Computed properties of Y2In3Al2N7 (R3m)

Y2In3Al2N7 was built from Y2Sc3Al2N7 (R3m; itself made from ScN by substitution) by replacing Sc by In.

How was it computed?
Structure relaxed by PBEsol in the program VASP. Relaxed separately: the machine-learned potential PET-OMAD-S+D3(BJ).

Computing times, on virtual CPUs of a shared server
Method | k-points | One run
PBEsol (VASP) | 9×9×9 | 3.1 min on 4 CPUs
PET-OMAD-S+D3(BJ) | n/a | under 1 s on 1 CPU
One run is the wall time to compute the 14-atom cell from scratch, at fixed geometry with those k-points, plus any analysis of its bands, orbitals and charges, which differs between methods.

A machine-learned potential finds that this structure, once disturbed, distorts and gains at least 137 meV per atom. In PBEsol, the valence edge lies off the points of symmetry and was only roughly located, which at times puts the hole mass 10% or more off.

What does the calculation predict?
Band gap (eV): PBEsol gives 1.39
Formation energy (eV/atom): PBEsol gives −0.721, PET-OMAD-S+D3(BJ) gives −0.833
Volume per atom (Å³): PBEsol gives 11.87, PET-OMAD-S+D3(BJ) gives 11.57
Bulk modulus (GPa): PET-OMAD-S+D3(BJ) gives 192
Harmonic-mean hole mass (m_e): PBEsol gives 0.90

In PBEsol the gap is indirect; the valence edge is mainly N p; the conduction edge is mainly Y d and In s. mBJ in the program VASP has no result, as it failed a test of convergence.

What is known of its stability?
At 0 K, PET-OMAD-S+D3(BJ) finds no imaginary vibration in a supercell of 56 atoms.

Where are the atoms?
The crystal is trigonal (R3m). Its primitive cell in extended XYZ format, in Å:
14
Lattice="-1.6216 -2.8087 0 3.2432 0 0 -1.6216 0.9362 18.242" pbc="T T T"
N 1.622 -0.936 1.407
N 0 0 4.117
N 0 -1.872 6.88
N 1.622 -0.936 9.107
N 0 0 11.351
N 0 -1.872 14.162
N -1.622 -0.936 16.873
Al 0 0 7.95
Al 0 -1.872 10.235
In 0 -1.872 2.749
In 1.622 -0.936 5.461
In 0 0 15.508
Y 0 0 0.008
Y -1.622 -0.936 12.765